Relaxed structures: MgScCuZn

In MgScCuZn, every Sc atom was replaced by Ti, La or Hf. Each began in the structure of MgScCuZn, and the atoms and the lattice relaxed within its symmetry.

MgScCuZn (F-43m), relaxed in optPBE-vdW (VASP):
{"group": "F-43m", "cell": {"a": 6.499}, "sites": [["Cu", "4c", 0.25, 0.25, 0.25], ["Mg", "4b", 0, 0, 0.5], ["Sc", "4a", 0, 0, 0], ["Zn", "4d", 0.25, 0.25, 0.75]]}

MgScCuZn (F-43m), relaxed in WC (Quantum ESPRESSO):
{"group": "F-43m", "cell": {"a": 6.388}, "sites": [["Cu", "4c", 0.25, 0.25, 0.25], ["Mg", "4b", 0, 0, 0.5], ["Sc", "4a", 0, 0, 0], ["Zn", "4d", 0.25, 0.25, 0.75]]}

MgScCuZn (F-43m), relaxed in SCAN (VASP):
{"group": "F-43m", "cell": {"a": 6.411}, "sites": [["Cu", "4c", 0.25, 0.25, 0.25], ["Mg", "4b", 0, 0, 0.5], ["Sc", "4a", 0, 0, 0], ["Zn", "4d", 0.25, 0.25, 0.75]]}

MgScCuZn (F-43m), relaxed in rev-vdW-DF2 (CP2K):
{"group": "F-43m", "cell": {"a": 6.48}, "sites": [["Cu", "4c", 0.25, 0.25, 0.25], ["Mg", "4b", 0, 0, 0.5], ["Sc", "4a", 0, 0, 0], ["Zn", "4d", 0.25, 0.25, 0.75]]}

MgTiCuZn (F-43m), relaxed in PBEsol (our DFT code):
{"group": "F-43m", "cell": {"a": 6.19}, "sites": [["Cu", "4c", 0.25, 0.25, 0.25], ["Mg", "4b", 0, 0, 0.5], ["Ti", "4a", 0, 0, 0], ["Zn", "4d", 0.25, 0.25, 0.75]]}

MgTiCuZn (F-43m), relaxed in WC (Quantum ESPRESSO):
{"group": "F-43m", "cell": {"a": 6.187}, "sites": [["Cu", "4c", 0.25, 0.25, 0.25], ["Mg", "4b", 0, 0, 0.5], ["Ti", "4a", 0, 0, 0], ["Zn", "4d", 0.25, 0.25, 0.75]]}

MgTiCuZn (F-43m), relaxed in SCAN (VASP):
{"group": "F-43m", "cell": {"a": 6.195}, "sites": [["Cu", "4c", 0.25, 0.25, 0.25], ["Mg", "4b", 0, 0, 0.5], ["Ti", "4a", 0, 0, 0], ["Zn", "4d", 0.25, 0.25, 0.75]]}

MgTiCuZn (F-43m), relaxed in rev-vdW-DF2 (CP2K):
{"group": "F-43m", "cell": {"a": 6.277}, "sites": [["Cu", "4c", 0.25, 0.25, 0.25], ["Mg", "4b", 0, 0, 0.5], ["Ti", "4a", 0, 0, 0], ["Zn", "4d", 0.25, 0.25, 0.75]]}

MgLaCuZn (F-43m), relaxed in WC (Quantum ESPRESSO):
{"group": "F-43m", "cell": {"a": 6.882}, "sites": [["Cu", "4c", 0.25, 0.25, 0.25], ["La", "4a", 0, 0, 0], ["Mg", "4b", 0, 0, 0.5], ["Zn", "4d", 0.25, 0.25, 0.75]]}

MgLaCuZn (F-43m), relaxed in SCAN (VASP):
{"group": "F-43m", "cell": {"a": 6.926}, "sites": [["Cu", "4c", 0.25, 0.25, 0.25], ["La", "4a", 0, 0, 0], ["Mg", "4b", 0, 0, 0.5], ["Zn", "4d", 0.25, 0.25, 0.75]]}

MgLaCuZn (F-43m), relaxed in rev-vdW-DF2 (CP2K):
{"group": "F-43m", "cell": {"a": 7.011}, "sites": [["Cu", "4c", 0.25, 0.25, 0.25], ["La", "4a", 0, 0, 0], ["Mg", "4b", 0, 0, 0.5], ["Zn", "4d", 0.25, 0.25, 0.75]]}

MgHfCuZn (F-43m), relaxed in optPBE-vdW (VASP):
{"group": "F-43m", "cell": {"a": 6.453}, "sites": [["Cu", "4c", 0.25, 0.25, 0.25], ["Hf", "4a", 0, 0, 0], ["Mg", "4b", 0, 0, 0.5], ["Zn", "4d", 0.25, 0.25, 0.75]]}

MgHfCuZn (F-43m), relaxed in WC (Quantum ESPRESSO):
{"group": "F-43m", "cell": {"a": 6.354}, "sites": [["Cu", "4c", 0.25, 0.25, 0.25], ["Hf", "4a", 0, 0, 0], ["Mg", "4b", 0, 0, 0.5], ["Zn", "4d", 0.25, 0.25, 0.75]]}

MgHfCuZn (F-43m), relaxed in SCAN (VASP):
{"group": "F-43m", "cell": {"a": 6.344}, "sites": [["Cu", "4c", 0.25, 0.25, 0.25], ["Hf", "4a", 0, 0, 0], ["Mg", "4b", 0, 0, 0.5], ["Zn", "4d", 0.25, 0.25, 0.75]]}

MgHfCuZn (F-43m), relaxed in rev-vdW-DF2 (CP2K):
{"group": "F-43m", "cell": {"a": 6.439}, "sites": [["Cu", "4c", 0.25, 0.25, 0.25], ["Hf", "4a", 0, 0, 0], ["Mg", "4b", 0, 0, 0.5], ["Zn", "4d", 0.25, 0.25, 0.75]]}

MgLaCuZn (F-43m), held on the lattice of MgScCuZn, relaxed in r2SCAN (our DFT code):
{"group": "F-43m", "cell": {"a": 6.437}, "sites": [["Cu", "4c", 0.25, 0.25, 0.25], ["La", "4a", 0, 0, 0], ["Mg", "4b", 0, 0, 0.5], ["Zn", "4d", 0.25, 0.25, 0.75]]}

MgLaCuZn (F-43m), held on the lattice of MgScCuZn, relaxed in PBEsol (our DFT code):
{"group": "F-43m", "cell": {"a": 6.394}, "sites": [["Cu", "4c", 0.25, 0.25, 0.25], ["La", "4a", 0, 0, 0], ["Mg", "4b", 0, 0, 0.5], ["Zn", "4d", 0.25, 0.25, 0.75]]}

MgLaCuZn (F-43m), held on the lattice of MgScCuZn, relaxed in WC (Quantum ESPRESSO):
{"group": "F-43m", "cell": {"a": 6.388}, "sites": [["Cu", "4c", 0.25, 0.25, 0.25], ["La", "4a", 0, 0, 0], ["Mg", "4b", 0, 0, 0.5], ["Zn", "4d", 0.25, 0.25, 0.75]]}

MgLaCuZn (F-43m), held on the lattice of MgScCuZn, relaxed in SCAN (VASP):
{"group": "F-43m", "cell": {"a": 6.411}, "sites": [["Cu", "4c", 0.25, 0.25, 0.25], ["La", "4a", 0, 0, 0], ["Mg", "4b", 0, 0, 0.5], ["Zn", "4d", 0.25, 0.25, 0.75]]}

MgLaCuZn (F-43m), held on the lattice of MgScCuZn, relaxed in rev-vdW-DF2 (CP2K):
{"group": "F-43m", "cell": {"a": 6.48}, "sites": [["Cu", "4c", 0.25, 0.25, 0.25], ["La", "4a", 0, 0, 0], ["Mg", "4b", 0, 0, 0.5], ["Zn", "4d", 0.25, 0.25, 0.75]]}
